Orthorhombic La3TaSe7 from first principles

This crystal was built from La3TaO7 (Cmcm) by replacing O by Se.

We optimised the atoms and lattice with plane-wave r2SCAN in VASP, keeping the symmetry. We then ran the hybrid HSE06 (VASP) on the result. For comparison we relaxed it with PBEsol (VASP) and the machine-learned potential SevenNet-l3i5.

Computing times, on virtual CPUs of a shared Intel Xeon server
Method | k-points | One run
r2SCAN (VASP) | 3×3×2 | not given
r2SCAN (GPAW) | 3×3×2 | 48 min on 8 CPUs
PBEsol (VASP) | 3×3×2 | not given
r2SCAN+rVV10 (VASP) | 3×3×2 | not given
TASK (VASP) | 3×3×2 | not given
N12-SX (VASP) | 2×2×1 | not given
HSE06 (VASP) | 2×2×1 | not given
SevenNet-l3i5 | n/a | under 1 s on 1 CPU
One run is the wall time to compute the 22-atom cell from scratch, at fixed geometry with those k-points, plus any analysis of its bands, orbitals and charges, which differs between methods.

A machine-learned potential finds that this structure, once disturbed, distorts and gains at least 8 meV per atom.

Orthorhombic, Cmcm (No. 63), with a = 14.099 Å, b = 8.975 Å, c = 9.584 Å
Se 4c (0, 0.404, 1/4), 8g (0.1279, 0.045, 1/4), 16h (0.3701, 0.192, 0.054)
La 4a (0, 0, 0), 8g (0.2111, 0.344, 1/4)
Ta 4b (0, 1/2, 0)

Ta has 6 Se at 2.55 to 2.57 Å.

Property | r2SCAN | HSE06 | PBEsol | SevenNet-l3i5
Band gap (eV) | 0.95 | 1.39 | 0.33 | n/a
Formation energy (eV/atom) | −1.811 | n/a | −1.545 | −1.572
Volume per atom (Å³) | 27.56 | n/a | 25.77 | 28.47
Bulk modulus (GPa) | n/a | n/a | n/a | 39
Harmonic-mean electron mass (m_e) | 0.408 | n/a | 0.241 | n/a
Harmonic-mean hole mass (m_e) | 0.34 | n/a | 0.23 | n/a

In r2SCAN the gap is direct; the valence edge is mainly Se p; the conduction edge is mainly Ta d.

At 0 K, SevenNet-l3i5 finds a vibration that is very soft or unstable.